Relaxed structures: TaSn3S6Se2

One point defect at a time was put into a sheet of TaSn3S6Se2: S vacancy (site 3 of 6); S vacancy (site 6 of 6); Sn vacancy (next to 6 S). The perfect cell has 36 atoms. Its lattice was held, and the atoms relaxed.

A sheet of TaSn3S6Se2, relaxed in r2SCAN:
36
Lattice="13.0324 0 0 0 10.9027 0 0 0 16.2229" pbc="T T F"
S 8.654 0 6.537
S 8.654 3.634 6.537
S 8.654 7.268 6.537
Se 1.969 0 6.612
S 5.452 1.817 6.614
Se 1.969 3.634 6.612
S 5.452 5.451 6.614
Se 1.969 7.268 6.612
S 5.452 9.086 6.614
S 12.058 1.817 6.813
S 12.058 5.451 6.813
S 12.058 9.086 6.813
Sn 9.748 1.817 7.964
Sn 9.748 5.451 7.964
Sn 9.748 9.086 7.964
Sn 6.548 0 8.064
Sn 3.304 1.817 8.079
Sn 6.548 3.634 8.064
Sn 3.304 5.451 8.079
Sn 6.548 7.268 8.064
Sn 3.304 9.086 8.079
Ta 12.978 0 8.332
Ta 12.978 3.634 8.332
Ta 12.978 7.268 8.332
S 10.913 0 9.49
S 7.653 1.817 9.495
S 10.913 3.634 9.49
S 7.653 5.451 9.495
S 10.913 7.268 9.49
S 7.653 9.086 9.495
S 1.037 1.817 9.597
S 1.037 5.451 9.597
S 1.037 9.086 9.597
Se 4.397 0 9.714
Se 4.397 3.634 9.714
Se 4.397 7.268 9.714

A sheet of TaSn3S6Se2, relaxed in PBEsol:
36
Lattice="12.9491 0 0 0 10.8025 0 0 0 16.2229" pbc="T T F"
S 8.595 0 6.493
S 8.595 3.601 6.493
S 8.595 7.202 6.493
Se 1.892 0 6.628
S 5.406 1.8 6.566
Se 1.892 3.601 6.628
S 5.406 5.401 6.566
Se 1.892 7.202 6.628
S 5.406 9.002 6.566
S 12.024 1.8 6.864
S 12.024 5.401 6.864
S 12.024 9.002 6.864
Sn 9.689 1.8 7.934
Sn 9.689 5.401 7.934
Sn 9.689 9.002 7.934
Sn 6.507 0 8.028
Sn 6.507 3.601 8.028
Sn 6.507 7.202 8.028
Sn 3.288 1.8 8.053
Sn 3.288 5.401 8.053
Sn 3.288 9.002 8.053
Ta 12.901 0 8.419
Ta 12.901 3.601 8.419
Ta 12.901 7.202 8.419
S 10.823 0 9.507
S 7.602 1.8 9.471
S 10.823 3.601 9.507
S 7.602 5.401 9.471
S 10.823 7.202 9.507
S 7.602 9.002 9.471
Se 4.381 0 9.698
S 1.062 1.8 9.65
Se 4.381 3.601 9.698
S 1.062 5.401 9.65
Se 4.381 7.202 9.698
S 1.062 9.002 9.65

A neutral S vacancy (site 3 of 6) in a sheet of TaSn3S6Se2, 36-atom cell, relaxed in r2SCAN:
35
Lattice="13.0324 0 0 0 10.9027 0 0 0 16.2229" pbc="T T F"
S 11.789 5.61 6.361
S 11.789 8.927 6.361
Se 2.14 7.268 6.511
Se 2.017 3.641 6.632
S 8.563 7.268 6.649
Se 2.017 10.896 6.632
S 8.668 0.006 6.689
S 8.668 3.628 6.689
S 5.496 1.817 6.76
S 5.509 5.43 6.782
S 5.509 9.107 6.782
S 12.162 1.817 6.914
Ta 12.843 4.117 7.755
Ta 12.843 10.42 7.755
Ta 12.984 7.268 7.852
Sn 9.869 1.817 8.117
Sn 9.673 5.477 8.093
Sn 9.673 9.06 8.093
Sn 3.399 1.817 8.175
Sn 6.584 3.637 8.243
Sn 3.296 5.464 8.208
Sn 6.521 7.268 8.23
Sn 3.296 9.073 8.208
Sn 6.584 10.9 8.243
S 11.075 3.743 9.425
S 0.896 5.511 9.352
S 10.947 7.268 9.353
S 0.896 9.026 9.352
S 11.075 10.794 9.425
S 7.741 1.817 9.647
S 7.683 5.455 9.678
S 7.683 9.082 9.678
Se 4.408 3.637 9.869
Se 4.398 7.268 9.869
Se 4.408 10.9 9.869

A neutral S vacancy (site 3 of 6) in a sheet of TaSn3S6Se2, 36-atom cell, relaxed in PBEsol:
35
Lattice="12.9491 0 0 0 10.8025 0 0 0 16.2229" pbc="T T F"
S 11.7 5.575 6.341
S 11.7 8.829 6.341
Se 2.127 7.202 6.493
Se 2.001 0 6.631
Se 2.001 3.601 6.631
S 8.501 7.202 6.649
S 8.605 0.008 6.688
S 5.481 1.8 6.734
S 8.605 3.593 6.688
S 5.471 5.383 6.781
S 5.471 9.02 6.781
S 12.096 1.8 6.916
Ta 12.747 4.078 7.736
Ta 12.747 10.326 7.736
Ta 12.899 7.202 7.822
Sn 3.395 1.8 8.146
Sn 9.799 1.8 8.135
Sn 9.613 5.425 8.105
Sn 9.613 8.978 8.105
Sn 6.542 3.604 8.249
Sn 3.273 5.419 8.212
Sn 6.482 7.202 8.248
Sn 3.273 8.985 8.212
Sn 6.542 10.799 8.249
S 0.879 5.468 9.334
S 0.879 8.935 9.334
S 11.038 3.712 9.436
S 10.908 7.202 9.357
S 11.038 10.692 9.436
S 7.683 1.8 9.672
S 7.634 5.401 9.706
S 7.634 9.002 9.706
Se 4.369 0.009 9.873
Se 4.369 3.592 9.873
Se 4.369 7.202 9.892

A neutral S vacancy (site 6 of 6) in a sheet of TaSn3S6Se2, 36-atom cell, relaxed in r2SCAN:
35
Lattice="13.0324 0 0 0 10.9027 0 0 0 16.2229" pbc="T T F"
Se 1.901 3.785 6.237
Se 1.901 10.752 6.237
Se 2.016 7.268 6.473
S 11.81 1.817 6.565
S 11.812 5.477 6.558
S 11.812 9.06 6.558
S 8.535 0.017 6.846
S 8.535 3.617 6.846
S 5.599 5.385 6.844
S 8.634 7.268 6.796
S 5.599 9.152 6.844
Ta 0.01 3.655 7.737
Ta 0.01 10.882 7.737
Ta 13.006 7.268 7.84
Sn 3.205 1.817 7.861
Sn 9.785 1.817 8.198
Sn 3.292 5.453 8.188
Sn 9.819 5.464 8.203
Sn 3.292 9.084 8.188
Sn 9.819 9.073 8.203
Sn 6.567 7.268 8.287
Sn 6.666 3.826 8.565
Sn 6.666 10.711 8.565
S 1.007 1.817 9.168
S 0.877 5.418 9.268
S 0.877 9.119 9.268
S 11.041 0.009 9.451
S 11.041 3.625 9.451
S 11.043 7.268 9.497
Se 4.393 0.082 9.784
S 7.671 1.817 9.765
Se 4.393 3.552 9.784
S 7.787 5.552 9.864
Se 4.415 7.268 9.857
S 7.787 8.985 9.864

A neutral S vacancy (site 6 of 6) in a sheet of TaSn3S6Se2, 36-atom cell, relaxed in PBEsol:
35
Lattice="12.9491 0 0 0 10.8025 0 0 0 16.2229" pbc="T T F"
Se 1.922 3.762 6.252
Se 1.922 10.642 6.252
S 11.744 1.8 6.543
S 11.746 5.424 6.532
Se 2.025 7.202 6.474
S 11.746 8.979 6.532
S 8.469 0.014 6.83
S 8.469 3.586 6.83
S 5.547 5.329 6.848
S 8.564 7.202 6.777
S 5.547 9.074 6.848
Ta 0.006 3.62 7.735
Ta 0.006 10.783 7.735
Ta 12.911 7.202 7.812
Sn 3.151 1.8 7.876
Sn 9.727 1.8 8.186
Sn 3.26 5.399 8.208
Sn 9.753 5.416 8.19
Sn 3.26 9.004 8.208
Sn 9.753 8.987 8.19
Sn 6.519 7.202 8.297
Sn 6.622 3.785 8.568
Sn 6.622 10.618 8.568
S 0.971 1.8 9.185
S 0.851 5.376 9.27
S 0.851 9.027 9.27
S 11.002 0.007 9.44
S 11.002 3.594 9.44
S 10.999 7.202 9.487
Se 4.358 0.1 9.8
S 7.639 1.8 9.782
Se 4.358 3.501 9.8
S 7.745 5.506 9.874
Se 4.385 7.202 9.882
S 7.745 8.897 9.874

A neutral Sn vacancy (next to 6 S) in a sheet of TaSn3S6Se2, 36-atom cell, relaxed in r2SCAN:
35
Lattice="13.0324 0 0 0 10.9027 0 0 0 16.2229" pbc="T T F"
S 5.491 1.817 6.545
Se 2.018 3.644 6.628
S 8.703 3.68 6.562
S 5.522 5.456 6.576
Se 1.963 7.268 6.615
S 8.785 7.268 6.595
S 5.522 9.081 6.576
Se 2.018 10.893 6.628
S 8.703 10.857 6.562
S 12.08 1.817 6.819
S 12.083 5.434 6.837
S 12.083 9.103 6.837
Sn 3.402 5.439 7.933
Sn 3.402 9.098 7.933
Sn 6.702 0.055 8.025
Sn 3.39 1.817 7.965
Sn 6.702 3.579 8.025
Sn 9.763 5.35 8.008
Sn 6.635 7.268 8.036
Sn 9.763 9.187 8.008
Ta 12.717 0.089 8.332
Ta 12.717 3.545 8.332
Ta 0.01 7.268 8.514
S 7.648 5.462 9.522
S 10.852 7.268 9.488
S 7.648 9.075 9.522
S 0.93 1.817 9.555
S 7.418 1.817 9.607
Se 4.34 3.653 9.639
S 0.939 5.44 9.612
Se 4.33 7.268 9.624
S 0.939 9.097 9.612
Se 4.34 10.884 9.639
S 10.893 3.679 9.661
S 10.893 10.857 9.661

A neutral Sn vacancy (next to 6 S) in a sheet of TaSn3S6Se2, 36-atom cell, relaxed in PBEsol:
35
Lattice="12.9491 0 0 0 10.8025 0 0 0 16.2229" pbc="T T F"
S 5.438 1.8 6.523
Se 1.963 3.605 6.622
S 8.651 3.623 6.555
S 5.48 5.403 6.552
Se 1.902 7.202 6.605
S 8.747 7.202 6.589
S 5.48 9 6.552
Se 1.963 10.798 6.622
S 8.651 10.78 6.555
S 12.029 1.8 6.819
S 12.041 5.397 6.85
S 12.041 9.007 6.85
Sn 3.365 5.39 7.929
Sn 3.365 9.013 7.929
Sn 6.648 0.053 8.012
Sn 3.358 1.8 7.973
Sn 6.648 3.548 8.012
Sn 9.702 5.286 8.016
Sn 6.591 7.202 8.022
Sn 9.702 9.117 8.016
Ta 12.653 0.08 8.342
Ta 12.653 3.521 8.342
Ta 0.018 7.202 8.528
S 0.967 1.8 9.544
S 7.592 5.41 9.526
S 10.793 7.202 9.495
S 7.592 8.993 9.526
S 7.296 1.8 9.636
Se 4.324 3.63 9.643
S 0.964 5.371 9.615
Se 4.311 7.202 9.625
S 0.964 9.032 9.615
Se 4.324 10.773 9.643
S 10.826 3.633 9.676
S 10.826 10.77 9.676
